Relaxed structures: BN

Biaxial strain was applied to BN in the (11-20) plane. Positive strain is tensile. The atoms and the rest of the lattice relaxed, so that the only stress is the imposed one.

BN (P63mc), -2% biaxial strain in the (11-20) plane, relaxed in PBEsol (VASP):
{"group": "Cmc2_1", "cell": {"a": 2.555, "b": 4.316, "c": 4.121}, "sites": [["B", "4a", 0, 0.3333, 0.5002], ["N", "4a", 0, 0.3319, 0.8748]]}

BN (P63mc), -1% biaxial strain in the (11-20) plane, relaxed in PBEsol (VASP):
{"group": "Cmc2_1", "cell": {"a": 2.548, "b": 4.36, "c": 4.163}, "sites": [["B", "4a", 0, 0.3333, 0.5002], ["N", "4a", 0, 0.3327, 0.8748]]}

BN (P63mc), +1% biaxial strain in the (11-20) plane, relaxed in PBEsol (VASP):
{"group": "Cmc2_1", "cell": {"a": 2.537, "b": 4.448, "c": 4.247}, "sites": [["B", "4a", 0, 0.3333, 0.0002], ["N", "4a", 0, 0.3338, 0.3748]]}

BN (P63mc), +2% biaxial strain in the (11-20) plane, relaxed in PBEsol (VASP):
{"group": "Cmc2_1", "cell": {"a": 2.533, "b": 4.492, "c": 4.289}, "sites": [["B", "4a", 0, 0.3331, 0.0001], ["N", "4a", 0, 0.3342, 0.3749]]}

BN (P63mc), +2% biaxial strain in the (11-20) plane, other dimensions held, relaxed in PBEsol (VASP):
{"group": "Cmc2_1", "cell": {"a": 2.542, "b": 4.492, "c": 4.289}, "sites": [["B", "4a", 0, 0.3331, 0.0001], ["N", "4a", 0, 0.3341, 0.3749]]}
